Relaxed structures: Hf3Pd4Ge2Si2

In Hf3Pd4Ge2Si2, one Hf atom in 9 (13-fold site) was replaced by Zr or Ta. All runs used one cell of 33 atoms, in which the atoms and the lattice relaxed.

Hf3Pd4Ge2Si2 (C2/m), relaxed in HSE06:
{"group": "C2/m", "cell": {"a": 7.867, "b": 13.228, "c": 3.983, "beta": 120.41}, "sites": [["Ge", "4i", 0.194, 0.5, 0.1938], ["Hf", "2a", 0, 0, 0], ["Hf", "4h", 0, 0.3763, 0.5], ["Pd", "8j", 0.2034, 0.178, 0.7034], ["Si", "4g", 0, 0.2136, 0]]}

Zr substituting for Hf (13-fold site) in Hf3Pd4Ge2Si2 (C2/m), 1 in 9, relaxed in r2SCAN:
33
Lattice="-1.992 -3.3993 -6.6204 1.992 3.3993 -6.6204 7.9669 -6.7978 0" pbc="T T T"
Hf 3.98 -3.4 -11.606
Pd 5.974 -5.414 -10.885
Pd 1.994 -1.381 -10.886
Si 0.002 0.002 -10.417
Si 1.992 -3.399 -9.447
Si 5.972 -3.408 -9.445
Pd 3.971 -4.777 -8.982
Pd 7.98 -4.776 -8.983
Pd 0.012 -2.021 -8.982
Pd 3.984 -2.015 -8.979
Hf 1.989 0.001 -8.255
Zr 5.975 -6.798 -8.241
Ge 3.977 -8.128 -6.621
Ge 3.975 -5.472 -6.618
Ge 7.973 -5.468 -6.621
Hf -1.988 -3.397 -6.618
Hf 1.992 -3.399 -6.618
Hf 5.971 -3.401 -6.618
Ge 0.008 -1.326 -6.618
Ge 3.984 -1.323 -6.623
Ge 3.984 1.324 -6.623
Hf 5.975 -6.798 -4.982
Hf 1.996 0.001 -4.985
Pd 3.98 -4.784 -4.261
Pd 7.968 -4.783 -4.265
Pd 0.003 -2.014 -4.261
Pd 3.981 -2.017 -4.265
Si 1.992 -3.399 -3.792
Si 5.973 -3.4 -3.797
Si 7.97 -6.789 -2.824
Pd 5.962 -5.42 -2.363
Pd 1.991 -1.384 -2.359
Hf 3.986 -3.399 -1.635

Zr substituting for Hf (13-fold site) in Hf3Pd4Ge2Si2 (C2/m), 1 in 9, relaxed in PBEsol:
33
Lattice="-1.9822 -3.3788 -6.5835 1.9822 3.3788 -6.5835 7.9282 -6.7571 0" pbc="T T T"
Hf 3.961 -3.379 -11.55
Pd 5.945 -5.384 -10.825
Pd 1.984 -1.37 -10.825
Si 0 0.002 -10.356
Si 1.982 -3.379 -9.397
Si 5.943 -3.387 -9.393
Pd 3.953 -4.746 -8.931
Pd 7.94 -4.746 -8.932
Pd 0.011 -2.011 -8.931
Pd 3.965 -2.005 -8.929
Zr 5.946 -6.757 -8.187
Hf 1.979 0 -8.2
Ge 3.96 -8.079 -6.584
Ge 3.957 -5.438 -6.582
Ge 7.932 -5.435 -6.584
Hf -1.979 -3.376 -6.581
Hf 1.982 -3.379 -6.582
Hf 5.943 -3.381 -6.581
Ge 0.007 -1.319 -6.582
Ge 3.965 -1.317 -6.586
Ge 3.963 1.318 -6.586
Hf 5.946 -6.757 -4.963
Hf 1.986 0.001 -4.967
Pd 3.961 -4.753 -4.238
Pd 7.929 -4.752 -4.241
Pd 0.003 -2.004 -4.238
Pd 3.963 -2.008 -4.242
Si 1.982 -3.379 -3.771
Si 5.946 -3.38 -3.772
Si 7.931 -6.749 -2.809
Pd 5.934 -5.39 -2.349
Pd 1.981 -1.374 -2.346
Hf 3.967 -3.379 -1.617

Zr substituting for Hf (13-fold site) in Hf3Pd4Ge2Si2 (C2/m), 1 in 9, relaxed in HSE06:
33
Lattice="-1.9928 -3.3925 -6.6188 1.9928 3.3925 -6.6188 7.9699 -6.7843 0" pbc="T T T"
Hf 3.982 -3.392 -11.598
Pd 5.977 -5.402 -10.884
Pd 1.994 -1.379 -10.884
Si 0 0.001 -10.411
Si 1.992 -3.392 -9.446
Si 5.975 -3.399 -9.443
Pd 3.975 -4.768 -8.978
Pd 7.98 -4.768 -8.979
Pd 0.01 -2.017 -8.978
Pd 3.986 -2.01 -8.976
Hf 1.99 0 -8.258
Zr 5.977 -6.784 -8.244
Ge 3.982 -8.104 -6.62
Ge 3.98 -5.467 -6.618
Ge 7.972 -5.465 -6.62
Hf -1.99 -3.392 -6.616
Hf 1.992 -3.392 -6.617
Hf 5.975 -3.393 -6.616
Ge 0.005 -1.317 -6.618
Ge 3.986 -1.316 -6.621
Ge 3.985 1.316 -6.621
Hf 5.977 -6.784 -4.977
Hf 1.995 0 -4.98
Pd 3.982 -4.775 -4.262
Pd 7.971 -4.774 -4.265
Pd 0.002 -2.01 -4.262
Pd 3.984 -2.013 -4.265
Si 1.992 -3.392 -3.791
Si 5.978 -3.393 -3.792
Si 7.972 -6.777 -2.824
Pd 5.967 -5.408 -2.36
Pd 1.992 -1.382 -2.357
Hf 3.988 -3.392 -1.639

Ta substituting for Hf (13-fold site) in Hf3Pd4Ge2Si2 (C2/m), 1 in 9, relaxed in r2SCAN:
33
Lattice="-1.9807 -3.4051 -6.5943 1.9807 3.4051 -6.5943 7.9226 -6.81 0" pbc="T T T"
Hf 3.964 -3.382 -11.563
Pd 5.946 -5.422 -10.843
Pd 1.961 -1.38 -10.848
Si 7.894 -6.816 -10.326
Si 1.981 -3.405 -9.419
Si 5.95 -3.382 -9.416
Pd 3.982 -4.771 -8.932
Pd 7.905 -4.786 -8.927
Pd -0.02 -2.039 -8.932
Pd 3.965 -2.012 -8.95
Ta 5.942 -6.81 -8.17
Hf 1.977 -0.008 -8.226
Ge 3.972 -8.118 -6.6
Ge 3.979 -5.492 -6.61
Ge 7.912 -5.502 -6.6
Hf 1.981 -3.405 -6.606
Hf 5.954 -3.406 -6.594
Hf 9.891 -3.404 -6.594
Ge -0.018 -1.318 -6.61
Ge 3.969 -1.321 -6.599
Ge 3.954 1.321 -6.599
Hf 5.942 -6.81 -4.973
Hf 1.978 -0.023 -4.969
Pd 3.983 -4.778 -4.266
Pd -0.022 -2.032 -4.266
Pd 3.981 -2.025 -4.253
Pd 7.918 -4.793 -4.249
Si 1.981 -3.405 -3.798
Si 5.971 -3.399 -3.732
Si -0.008 -0.023 -2.822
Pd 1.977 -1.393 -2.355
Pd 5.959 -5.429 -2.332
Hf 3.965 -3.397 -1.631

Ta substituting for Hf (13-fold site) in Hf3Pd4Ge2Si2 (C2/m), 1 in 9, relaxed in PBEsol:
33
Lattice="-1.9729 -3.3839 -6.5569 1.9729 3.3839 -6.5569 7.8907 -6.7672 0" pbc="T T T"
Hf 3.947 -3.363 -11.509
Pd 5.921 -5.39 -10.778
Pd 1.954 -1.368 -10.785
Si 7.865 -6.772 -10.269
Si 1.973 -3.384 -9.369
Si 5.925 -3.362 -9.364
Pd 7.875 -4.754 -8.878
Pd 3.964 -4.74 -8.884
Pd -0.018 -2.027 -8.884
Pd 3.948 -2.001 -8.9
Hf 1.97 -0.008 -8.169
Ta 5.918 -6.767 -8.11
Ge 3.953 -8.07 -6.562
Ge 3.961 -5.456 -6.572
Ge 7.883 -5.464 -6.562
Hf 1.973 -3.384 -6.569
Hf 5.929 -3.389 -6.557
Hf 9.853 -3.378 -6.557
Ge -0.016 -1.312 -6.572
Ge 3.953 -1.315 -6.561
Ge 3.938 1.316 -6.561
Hf 5.918 -6.767 -4.955
Hf 1.971 -0.021 -4.952
Pd 7.888 -4.76 -4.221
Pd 3.966 -4.748 -4.24
Pd -0.021 -2.02 -4.24
Pd 3.964 -2.015 -4.228
Si 1.973 -3.384 -3.775
Si 5.944 -3.379 -3.712
Si -0.007 -0.021 -2.807
Pd 5.934 -5.397 -2.321
Pd 1.97 -1.382 -2.343
Hf 3.949 -3.376 -1.612

Ta substituting for Hf (13-fold site) in Hf3Pd4Ge2Si2 (C2/m), 1 in 9, relaxed in HSE06:
33
Lattice="-1.9803 -3.3967 -6.603 1.9803 3.3967 -6.603 7.9221 -6.7938 0" pbc="T T T"
Hf 3.964 -3.372 -11.57
Pd 5.947 -5.409 -10.866
Pd 1.96 -1.376 -10.869
Si 7.89 -6.8 -10.334
Si 1.981 -3.397 -9.435
Si 5.95 -3.375 -9.428
Pd 3.965 -2.006 -8.959
Pd 3.984 -4.759 -8.935
Pd 7.903 -4.774 -8.932
Pd -0.023 -2.035 -8.935
Ta 5.942 -6.794 -8.192
Hf 1.975 -0.008 -8.245
Ge 3.978 -8.091 -6.611
Ge 3.983 -5.485 -6.619
Ge 7.906 -5.496 -6.611
Hf 1.981 -3.397 -6.618
Hf 5.956 -3.389 -6.599
Hf 9.888 -3.405 -6.599
Ge -0.022 -1.309 -6.619
Ge 3.967 -1.312 -6.61
Ge 3.954 1.312 -6.61
Hf 5.942 -6.794 -4.968
Hf 1.977 -0.025 -4.967
Pd 3.984 -4.767 -4.277
Pd 7.917 -4.781 -4.263
Pd -0.023 -2.026 -4.277
Pd 3.982 -2.021 -4.266
Si 1.981 -3.397 -3.802
Si 5.973 -3.39 -3.731
Si -0.008 -0.022 -2.825
Pd 1.976 -1.391 -2.356
Pd 5.961 -5.416 -2.329
Hf 3.966 -3.389 -1.642
